Crystal record: BiAsSeTe2 (P2/m)

This crystal was built from Sb2SeTe2 (R-3m) by replacing 50% of the Sb by Bi in an ordered pattern, then replacing Sb by As.

We optimised the atoms and lattice with plane-wave r2SCAN+D3(BJ) in our DFT code, keeping the symmetry. For comparison we relaxed it with the hybrid HSE06+D3(BJ) (our DFT code) and rVV10 (our DFT code).

Computing times, on virtual CPUs of a shared AMD EPYC server
Method | k-points | One run
r2SCAN+D3(BJ) (our DFT code) | 6×4×3 | 79 s on 1 CPU
r2SCAN+D3(BJ) (VASP) | 6×4×3 | not given
rVV10 (our DFT code) | 6×4×3 | 73 s on 1 CPU
r2SCAN+rVV10 (VASP) | 6×4×3 | not given
TASK (VASP) | 6×4×3 | not given
r2SCAN0 (our DFT code) | 3×2×2 | 2.6 min on 2 CPUs
HSE06+D3(BJ) (our DFT code) | 4×2×2 | 84 s on 1 CPU
One run is the wall time to compute the 10-atom cell from scratch, at fixed geometry with those k-points, plus any analysis of its bands, orbitals and charges, which differs between methods. Semilocal runs correct the energies, forces and stresses of HSE06+D3(BJ) (our DFT code) for a coarse k-mesh, and a single run's time leaves them out.

Spin-orbit coupling is left out of the properties listed below, though the crystal holds Bi and Te. HSE06+D3(BJ) (our DFT code): In tests on layered crystals, this functional made a layer's own lattice about 1% too small, and put the layers about 3% too close. The HSE06+D3(BJ) k-mesh is coarse, which can put its gap about 0.05 eV off.

The crystal is monoclinic (P2/m). Its primitive cell in POSCAR format:
BiAsSeTe2
1.0
4.1256 0 0
0 7.2405 0.0122
0 2.4252 10.0499
Se Bi As Te
2 2 2 4
Direct
0 0 0
0.5 0.5 0
0 0.3862 0.827
0 0.6138 0.173
0.5 0.9029 0.8185
0.5 0.0971 0.1815
0.5 0.7411 0.3511
0 0.1987 0.3347
0.5 0.2589 0.6489
0 0.8013 0.6653

Band gap (eV): r2SCAN+D3(BJ) gives 0.41, HSE06+D3(BJ) gives 0.31, rVV10 gives 0.00
Formation energy (eV/atom): r2SCAN+D3(BJ) gives −0.164, HSE06+D3(BJ) gives −0.159, rVV10 gives −0.150
Volume per atom (Å³): r2SCAN+D3(BJ) gives 30.01, HSE06+D3(BJ) gives 27.76, rVV10 gives 31.16
Bulk modulus (GPa): rVV10 gives 35

In r2SCAN+D3(BJ) the gap is direct in this ordered cell; the valence edge is mainly Te p. r2SCAN0 typically makes a semiconductor's gap 0.7 eV too wide. The hybrid r2SCAN0 in our DFT code disagrees on the band gap, giving 1.32 eV. TASK in the program VASP disagrees on the band gap, giving 0.74 eV.

At 0 K, r2SCAN+D3(BJ) finds a vibration that is very soft or unstable, though local-orbital LDA in the program CP2K finds no imaginary vibration at the zone centre.